Relaxed structures: Co

The outermost plane of Co on both faces of a (0001) film of Co was replaced by Fe, Ni or Cu. The film has 24 atoms in its cell. They relaxed, at the in-plane lattice that an earlier step gave it.

A (0001) film of Co, about 15 Å thick, spin-polarized, relaxed in PBEsol:
24
Lattice="4.5135 0 0 -2.2568 3.9088 0 0 0 26.6801" pbc="T T F"
Co 2.257 1.303 6.683
Co 0 1.287 7.467
Co -1.142 3.265 7.467
Co 1.142 3.265 7.467
Co 2.257 1.303 9.026
Co 0 2.606 9.35
Co 0 0 9.721
Co 2.257 0.016 11.25
Co 1.142 1.947 11.25
Co 3.372 1.947 11.25
Co 0 0 12.226
Co 0 2.606 13.313
Co 2.257 1.303 13.367
Co 0 0 14.454
Co -1.115 1.962 15.43
Co 1.115 1.962 15.43
Co 0 3.893 15.43
Co 0 0 16.959
Co 2.257 1.303 17.331
Co 0 2.606 17.655
Co 1.114 0.643 19.213
Co 3.399 0.643 19.213
Co 2.257 2.622 19.213
Co 0 2.606 19.997

A (0001) film of Co, about 15 Å thick, spin-polarized, relaxed in r2SCAN:
24
Lattice="4.5135 0 0 -2.2568 3.9088 0 0 0 26.6801" pbc="T T F"
Co 2.257 1.303 6.513
Co 0 1.292 7.396
Co -1.138 3.263 7.396
Co 1.138 3.263 7.396
Co 2.257 1.303 8.886
Co 0 2.606 9.306
Co 0 0 9.706
Co 2.257 0.018 11.223
Co 1.144 1.945 11.223
Co 3.369 1.945 11.223
Co 0 0 12.223
Co 0 2.606 13.313
Co 2.257 1.303 13.367
Co 0 0 14.458
Co -1.113 1.964 15.457
Co 1.113 1.964 15.457
Co 0 3.89 15.457
Co 0 0 16.974
Co 2.257 1.303 17.374
Co 0 2.606 17.794
Co 1.119 0.646 19.284
Co 3.394 0.646 19.284
Co 2.257 2.616 19.284
Co 0 2.606 20.168

A (0001) film of Co, about 15 Å thick, with Fe for the outermost Co, spin-polarized, relaxed in PBEsol:
24
Lattice="4.5135 0 0 -2.2568 3.9088 0 0 0 26.3149" pbc="T T F"
Fe 2.257 1.303 6.397
Co 0 1.289 7.295
Co -1.141 3.264 7.295
Co 1.141 3.264 7.295
Co 2.257 1.303 8.796
Co 0 2.606 9.174
Co 0 0 9.543
Co 2.257 0.019 11.071
Co 1.145 1.945 11.071
Co 3.369 1.945 11.071
Co 0 0 12.04
Co 0 2.606 13.118
Co 2.257 1.303 13.197
Co 0 0 14.275
Co -1.112 1.964 15.244
Co 1.112 1.964 15.244
Co 0 3.89 15.244
Co 0 0 16.772
Co 2.257 1.303 17.141
Co 0 2.606 17.519
Co 1.116 0.644 19.02
Co 3.397 0.644 19.02
Co 2.257 2.62 19.02
Fe 0 2.606 19.918

A (0001) film of Co, about 15 Å thick, with Fe for the outermost Co, spin-polarized, relaxed in r2SCAN:
24
Lattice="4.5135 0 0 -2.2568 3.9088 0 0 0 26.3149" pbc="T T F"
Fe 2.257 1.303 6.244
Co 0 1.292 7.216
Co -1.138 3.263 7.216
Co 1.138 3.263 7.216
Co 2.257 1.303 8.684
Co 0 2.606 9.128
Co 0 0 9.532
Co 2.257 0.02 11.046
Co 1.146 1.944 11.046
Co 3.368 1.944 11.046
Co 0 0 12.036
Co 0 2.606 13.12
Co 2.257 1.303 13.195
Co 0 0 14.279
Co -1.111 1.964 15.269
Co 1.111 1.964 15.269
Co 0 3.889 15.269
Co 0 0 16.783
Co 2.257 1.303 17.187
Co 0 2.606 17.631
Co 1.119 0.646 19.098
Co 3.395 0.646 19.098
Co 2.257 2.617 19.098
Fe 0 2.606 20.071

A (0001) film of Co, about 15 Å thick, with Ni for the outermost Co, spin-polarized, relaxed in PBEsol:
24
Lattice="4.5135 0 0 -2.2568 3.9088 0 0 0 26.3149" pbc="T T F"
Ni 2.257 1.303 6.519
Co 0 1.286 7.284
Co -1.143 3.266 7.284
Co 1.143 3.266 7.284
Co 2.257 1.303 8.896
Co 0 2.606 9.155
Co 0 0 9.53
Co 2.257 0.014 11.063
Co 1.141 1.947 11.063
Co 3.373 1.947 11.063
Co 0 0 12.041
Co 0 2.606 13.146
Co 2.257 1.303 13.169
Co 0 0 14.274
Co -1.116 1.962 15.252
Co 1.116 1.962 15.252
Co 0 3.894 15.252
Co 0 0 16.785
Co 2.257 1.303 17.16
Co 0 2.606 17.419
Co 1.113 0.643 19.031
Co 3.4 0.643 19.031
Co 2.257 2.623 19.031
Ni 0 2.606 19.796

A (0001) film of Co, about 15 Å thick, with Ni for the outermost Co, spin-polarized, relaxed in r2SCAN:
24
Lattice="4.5135 0 0 -2.2568 3.9088 0 0 0 26.3149" pbc="T T F"
Ni 2.257 1.303 6.414
Co 0 1.286 7.221
Co -1.143 3.266 7.221
Co 1.143 3.266 7.221
Co 2.257 1.303 8.809
Co 0 2.606 9.113
Co 0 0 9.523
Co 2.257 0.016 11.039
Co 1.142 1.946 11.039
Co 3.371 1.946 11.039
Co 0 0 12.04
Co 0 2.606 13.142
Co 2.257 1.303 13.173
Co 0 0 14.275
Co -1.114 1.962 15.276
Co 1.114 1.962 15.276
Co 0 3.893 15.276
Co 0 0 16.791
Co 2.257 1.303 17.202
Co 0 2.606 17.506
Co 1.114 0.643 19.094
Co 3.4 0.643 19.094
Co 2.257 2.623 19.094
Ni 0 2.606 19.901

A (0001) film of Co, about 15 Å thick, with Cu for the outermost Co, spin-polarized, relaxed in PBEsol:
24
Lattice="4.5135 0 0 -2.2568 3.9088 0 0 0 26.3149" pbc="T T F"
Cu 2.257 1.303 6.378
Co 0 1.286 7.305
Co -1.143 3.266 7.305
Co 1.143 3.266 7.305
Co 2.257 1.303 8.854
Co 0 2.606 9.174
Co 0 0 9.524
Co 2.257 0.018 11.068
Co 1.144 1.946 11.068
Co 3.37 1.946 11.068
Co 0 0 12.04
Co 0 2.606 13.132
Co 2.257 1.303 13.183
Co 0 0 14.275
Co -1.113 1.963 15.246
Co 1.113 1.963 15.246
Co 0 3.891 15.246
Co 0 0 16.791
Co 2.257 1.303 17.14
Co 0 2.606 17.461
Co 1.113 0.643 19.01
Co 3.4 0.643 19.01
Co 2.257 2.623 19.01
Cu 0 2.606 19.937

A (0001) film of Co, about 15 Å thick, with Cu for the outermost Co, spin-polarized, relaxed in r2SCAN:
24
Lattice="4.5135 0 0 -2.2568 3.9088 0 0 0 26.3149" pbc="T T F"
Cu 2.257 1.303 6.252
Co 0 1.29 7.232
Co -1.14 3.264 7.232
Co 1.14 3.264 7.232
Co 2.257 1.303 8.738
Co 0 2.606 9.125
Co 0 0 9.51
Co 2.257 0.017 11.04
Co 1.144 1.946 11.04
Co 3.37 1.946 11.04
Co 0 0 12.038
Co 0 2.606 13.133
Co 2.257 1.303 13.182
Co 0 0 14.277
Co -1.113 1.963 15.275
Co 1.113 1.963 15.275
Co 0 3.891 15.275
Co 0 0 16.805
Co 2.257 1.303 17.19
Co 0 2.606 17.577
Co 1.117 0.645 19.082
Co 3.397 0.645 19.082
Co 2.257 2.619 19.082
Cu 0 2.606 20.063
